Relaxed structures: CaS

In CaS, every S atom was replaced by O or Te. Each began in the structure of CaS, and the atoms and the lattice relaxed within its symmetry.

CaS (Fm-3m), relaxed in PBE+D3(BJ) (CP2K):
{"group": "Fm-3m", "cell": {"a": 5.655}, "sites": [["Ca", "4a", 0, 0, 0], ["S", "4b", 0, 0, 0.5]]}
